Relaxed structures: Ga4Al2PAs5

One point defect at a time was put into Ga4Al2PAs5: Al vacancy (site 1 of 2); As-on-Al antisite (site 1 of 2); P interstitial. The perfect cell has 24 atoms. Its lattice was held, and the atoms relaxed.

Ga4Al2PAs5 (P1), relaxed in r2SCAN:
24
Lattice="-2.3028 -3.9886 6.5034 -2.3028 3.9886 6.5034 -8.0504 1.9943 -6.5001" pbc="T T T"
As -6.901 0 -2.436
Al -6.559 1.994 -1.049
As -4.236 1.994 -0.267
Al -10.294 1.994 0.017
P -8.05 -1.994 0.817
P -8.05 1.994 0.817
Ga -3.821 0 1.084
As -1.516 0 1.89
Ga -7.686 0 2.121
Ga -7.686 3.989 2.121
As -5.379 0.001 2.969
As -5.379 3.989 2.969
Ga -1.158 -1.994 3.254
Ga -1.158 1.994 3.254
As -9.204 0 4.068
Ga -4.996 -1.994 4.339
Ga -4.996 1.995 4.339
As -2.678 -1.995 5.164
As -2.678 1.994 5.164
Al -8.862 1.994 5.454
As -6.539 1.994 6.236
Al -12.597 1.994 6.52
Ga -6.123 0 7.587
As -3.819 0 8.393

Ga4Al2PAs5 (P1), relaxed in PBEsol:
24
Lattice="-2.3003 -3.9844 6.4941 -2.3003 3.9844 6.4941 -8.039 1.9922 -6.4899" pbc="T T T"
Al -6.553 1.992 -1.045
As -4.23 1.992 -0.266
Al -10.277 1.992 0.018
P -8.038 -1.992 0.822
P -8.038 1.992 0.822
Ga -3.815 0 1.082
As -1.515 0 1.888
Ga -7.676 0 2.117
Ga -7.676 3.984 2.117
As -5.372 0.001 2.965
As -5.372 3.985 2.965
Ga -1.157 -1.992 3.248
Ga -1.157 1.992 3.248
As -9.192 -0.001 4.06
As -9.192 3.984 4.06
Ga -4.991 -1.992 4.333
Ga -4.991 1.993 4.333
As -2.676 -1.993 5.155
As -2.676 1.992 5.155
Al -8.853 1.992 5.449
As -6.531 1.992 6.228
Al -12.578 1.992 6.512
Ga -6.116 0 7.576
As -3.815 0 8.382

A neutral Al vacancy (site 1 of 2) in Ga4Al2PAs5 (P1), 24-atom cell, relaxed in r2SCAN:
23
Lattice="-2.3028 -3.9886 6.5034 -2.3028 3.9886 6.5034 -8.0504 1.9943 -6.5001" pbc="T T T"
As -6.908 0.002 -2.441
Al -6.575 1.997 -1.053
As -4.241 1.99 -0.267
Al -10.294 1.984 0.017
P -8.063 -1.978 0.825
P -8.047 2.004 0.829
Ga -3.775 0.001 1.097
As -1.44 -0.015 1.788
Ga -7.707 -0.018 2.103
Ga -7.717 4.03 2.097
As -5.366 -0.001 2.977
As -5.388 3.999 2.974
Ga -1.173 -1.987 3.247
Ga -1.176 1.963 3.244
As -9.21 0.007 4.067
Ga -4.955 -1.998 4.364
Ga -4.981 2.003 4.355
As -2.659 -2.06 5.197
As -2.682 2.034 5.188
Al -8.912 2.001 5.469
As -6.551 2.001 6.243
Ga -6.131 -0.001 7.588
As -3.822 -0.008 8.398

A neutral Al vacancy (site 1 of 2) in Ga4Al2PAs5 (P1), 24-atom cell, relaxed in PBEsol:
23
Lattice="-2.3003 -3.9844 6.4941 -2.3003 3.9844 6.4941 -8.039 1.9922 -6.4899" pbc="T T T"
Al -6.571 1.993 -1.051
As -4.234 1.986 -0.267
Al -10.289 1.978 -0.013
P -8.112 -1.975 0.811
P -8.044 1.998 0.83
Ga -3.745 0.003 1.099
As -1.38 -0.012 1.725
Ga -7.688 -0.024 2.096
Ga -7.718 4.029 2.084
As -5.337 -0.006 2.979
As -5.39 3.999 2.966
Ga -1.196 -1.968 3.247
Ga -1.191 1.952 3.242
As -9.201 0.01 4.055
As -9.21 3.985 4.05
Ga -4.928 -2.003 4.369
Ga -4.963 2.008 4.355
As -2.643 -2.148 5.243
As -2.665 2.108 5.224
Al -8.919 2.001 5.47
As -6.548 2.003 6.235
Ga -6.121 0.001 7.577
As -3.813 -0.005 8.383

A neutral As-on-Al antisite (site 1 of 2) in Ga4Al2PAs5 (P1), 24-atom cell, relaxed in r2SCAN:
24
Lattice="-2.3028 -3.9886 6.5034 -2.3028 3.9886 6.5034 -8.0504 1.9943 -6.5001" pbc="T T T"
Al -6.573 1.99 -1.051
As -4.25 1.998 -0.272
As -10.272 -1.977 0.019
Al -10.291 1.997 0.037
P -8.055 1.99 0.82
Ga -3.867 0 1.076
As -1.6 0.002 1.951
Ga -7.689 0.003 2.123
Ga -7.662 3.964 2.144
As -5.409 0.023 2.963
As -5.363 3.975 2.986
Ga -11.496 0.014 3.252
As -9.205 -0.004 4.067
As -9.206 3.977 4.073
Ga -5.046 -1.974 4.309
Ga -4.984 1.987 4.337
As -2.735 -1.884 5.085
As -2.686 1.918 5.115
Al -8.83 1.983 5.456
As -6.513 1.99 6.227
P -10.174 1.973 7.389
Ga -6.135 0 7.586
As -3.829 -0.001 8.39
Ga -3.457 1.982 9.753

A neutral As-on-Al antisite (site 1 of 2) in Ga4Al2PAs5 (P1), 24-atom cell, relaxed in PBEsol:
24
Lattice="-2.3003 -3.9844 6.4941 -2.3003 3.9844 6.4941 -8.039 1.9922 -6.4899" pbc="T T T"
As -6.882 -0.001 -2.415
Al -6.554 1.997 -1.036
As -4.23 2.002 -0.265
Al -10.259 1.988 0.063
P -8.029 2 0.835
P -7.967 -1.997 0.865
Ga -3.838 0.003 1.069
As -1.56 0 1.944
Ga -7.683 0.012 2.119
Ga -7.667 3.978 2.139
As -5.393 0.01 2.946
As -5.365 3.988 2.982
Ga -11.462 0.016 3.24
Ga -11.469 3.972 3.252
As -9.183 0.004 4.071
Ga -5.019 -1.969 4.318
Ga -5.01 1.981 4.321
As -2.696 -1.889 5.094
As -2.692 1.855 5.071
Al -8.845 1.991 5.458
As -6.523 1.99 6.229
As -12.58 1.967 6.47
Ga -6.129 0.004 7.582
As -3.826 0.004 8.386

A neutral P interstitial in Ga4Al2PAs5 (P1), 24-atom cell, relaxed in r2SCAN:
25
Lattice="-2.3028 -3.9886 6.5034 -2.3028 3.9886 6.5034 -8.0504 1.9943 -6.5001" pbc="T T T"
Al -6.583 1.99 -1.025
As -4.216 1.914 -0.261
Al -10.312 2.003 -0.041
P -8.077 -1.993 0.838
P -8.074 1.993 0.814
Ga -3.639 -0.029 1.055
Ga -7.484 0.01 1.891
As -1.397 0.002 1.884
Ga -7.689 3.983 2.127
As -5.213 -0.014 2.864
As -5.394 3.977 2.941
Ga -1.436 2.058 3.151
As -9.222 3.985 4.058
As -7.96 -0.012 4.189
Ga -5.012 -1.997 4.301
Ga -5.129 1.969 4.31
P -10.152 0.013 4.742
As -2.692 -1.995 5.132
As -2.862 2.004 5.152
Al -8.94 2.008 5.481
As -6.602 2.019 6.247
Al -12.582 1.996 6.462
Ga -6.175 -0.015 7.523
As -3.87 0.06 8.311
Ga -3.463 1.992 9.75

A neutral P interstitial in Ga4Al2PAs5 (P1), 24-atom cell, relaxed in PBEsol:
25
Lattice="-2.3003 -3.9844 6.4941 -2.3003 3.9844 6.4941 -8.039 1.9922 -6.4899" pbc="T T T"
Al -6.586 1.969 -1.02
As -4.22 1.902 -0.265
Al -10.289 2.01 -0.066
P -8.075 -1.99 0.845
P -8.073 1.99 0.818
Ga -3.618 -0.022 1.071
Ga -7.523 0.01 1.921
As -1.368 0 1.876
Ga -7.678 3.978 2.113
As -5.23 -0.016 2.855
As -5.388 3.969 2.932
Ga -1.382 2.063 3.129
As -9.214 3.981 4.036
Ga -5.018 -1.995 4.288
As -7.902 0.002 4.256
Ga -5.137 1.961 4.299
P -10.151 0.02 4.804
As -2.698 -1.996 5.114
As -2.851 1.997 5.103
Al -8.93 2.033 5.486
As -6.59 2.026 6.251
Al -12.557 1.976 6.424
Ga -6.171 -0.024 7.505
As -3.861 0.063 8.276
Ga -3.468 1.984 9.726
